Relaxed structures: PbCuSe2

In PbCuSe2, every Se atom was replaced by S or Te. Each began in the structure of PbCuSe2, and the atoms and the lattice relaxed within its symmetry.

PbCuSe2 (P4/mmm), unstable to distortion according to a learned potential, relaxed in r2SCAN (our DFT code):
{"group": "P4/mmm", "cell": {"a": 4.079, "c": 5.58}, "sites": [["Cu", "1a", 0, 0, 0], ["Pb", "1d", 0.5, 0.5, 0.5], ["Se", "1b", 0, 0, 0.5], ["Se", "1c", 0.5, 0.5, 0]]}

PbCuSe2 (P4/mmm), unstable to distortion according to a learned potential, relaxed in PBEsol (GPAW):
{"group": "P4/mmm", "cell": {"a": 4.023, "c": 5.528}, "sites": [["Cu", "1a", 0, 0, 0], ["Pb", "1d", 0.5, 0.5, 0.5], ["Se", "1b", 0, 0, 0.5], ["Se", "1c", 0.5, 0.5, 0]]}

PbCuSe2 (P4/mmm), unstable to distortion according to a learned potential, relaxed in PBE (VASP):
{"group": "P4/mmm", "cell": {"a": 4.11, "c": 5.639}, "sites": [["Cu", "1a", 0, 0, 0], ["Pb", "1d", 0.5, 0.5, 0.5], ["Se", "1b", 0, 0, 0.5], ["Se", "1c", 0.5, 0.5, 0]]}

PbCuSe2 (P4/mmm), unstable to distortion according to a learned potential, relaxed in LDA (SIESTA):
{"group": "P4/mmm", "cell": {"a": 4.011, "c": 5.543}, "sites": [["Cu", "1a", 0, 0, 0], ["Pb", "1d", 0.5, 0.5, 0.5], ["Se", "1b", 0, 0, 0.5], ["Se", "1c", 0.5, 0.5, 0]]}

PbCuS2 (P4/mmm), unstable to distortion according to a learned potential, relaxed in PBEsol (GPAW):
{"group": "P4/mmm", "cell": {"a": 3.865, "c": 5.288}, "sites": [["Cu", "1a", 0, 0, 0], ["Pb", "1d", 0.5, 0.5, 0.5], ["S", "1b", 0, 0, 0.5], ["S", "1c", 0.5, 0.5, 0]]}

PbCuS2 (P4/mmm), unstable to distortion according to a learned potential, relaxed in PBE (VASP):
{"group": "P4/mmm", "cell": {"a": 3.945, "c": 5.394}, "sites": [["Cu", "1a", 0, 0, 0], ["Pb", "1d", 0.5, 0.5, 0.5], ["S", "1b", 0, 0, 0.5], ["S", "1c", 0.5, 0.5, 0]]}

PbCuS2 (P4/mmm), unstable to distortion according to a learned potential, relaxed in LDA (SIESTA):
{"group": "P4/mmm", "cell": {"a": 3.851, "c": 5.289}, "sites": [["Cu", "1a", 0, 0, 0], ["Pb", "1d", 0.5, 0.5, 0.5], ["S", "1b", 0, 0, 0.5], ["S", "1c", 0.5, 0.5, 0]]}

PbCuTe2 (P4/mmm), unstable to distortion according to a learned potential, relaxed in PBE (VASP):
{"group": "P4/mmm", "cell": {"a": 4.372, "c": 6.003}, "sites": [["Cu", "1a", 0, 0, 0], ["Pb", "1d", 0.5, 0.5, 0.5], ["Te", "1b", 0, 0, 0.5], ["Te", "1c", 0.5, 0.5, 0]]}

PbCuTe2 (P4/mmm), unstable to distortion according to a learned potential, relaxed in LDA (SIESTA):
{"group": "P4/mmm", "cell": {"a": 4.254, "c": 5.893}, "sites": [["Cu", "1a", 0, 0, 0], ["Pb", "1d", 0.5, 0.5, 0.5], ["Te", "1b", 0, 0, 0.5], ["Te", "1c", 0.5, 0.5, 0]]}

PbCuS2 (P4/mmm), held on the lattice of PbCuSe2, relaxed in r2SCAN (our DFT code):
{"group": "P4/mmm", "cell": {"a": 4.079, "c": 5.58}, "sites": [["Cu", "1a", 0, 0, 0], ["Pb", "1d", 0.5, 0.5, 0.5], ["S", "1b", 0, 0, 0.5], ["S", "1c", 0.5, 0.5, 0]]}

PbCuS2 (P4/mmm), held on the lattice of PbCuSe2, relaxed in PBEsol (GPAW):
{"group": "P4/mmm", "cell": {"a": 4.023, "c": 5.528}, "sites": [["Cu", "1a", 0, 0, 0], ["Pb", "1d", 0.5, 0.5, 0.5], ["S", "1b", 0, 0, 0.5], ["S", "1c", 0.5, 0.5, 0]]}

PbCuS2 (P4/mmm), held on the lattice of PbCuSe2, relaxed in PBE (VASP):
{"group": "P4/mmm", "cell": {"a": 4.11, "c": 5.639}, "sites": [["Cu", "1a", 0, 0, 0], ["Pb", "1d", 0.5, 0.5, 0.5], ["S", "1b", 0, 0, 0.5], ["S", "1c", 0.5, 0.5, 0]]}

PbCuS2 (P4/mmm), held on the lattice of PbCuSe2, relaxed in LDA (SIESTA):
{"group": "P4/mmm", "cell": {"a": 4.011, "c": 5.543}, "sites": [["Cu", "1a", 0, 0, 0], ["Pb", "1d", 0.5, 0.5, 0.5], ["S", "1b", 0, 0, 0.5], ["S", "1c", 0.5, 0.5, 0]]}
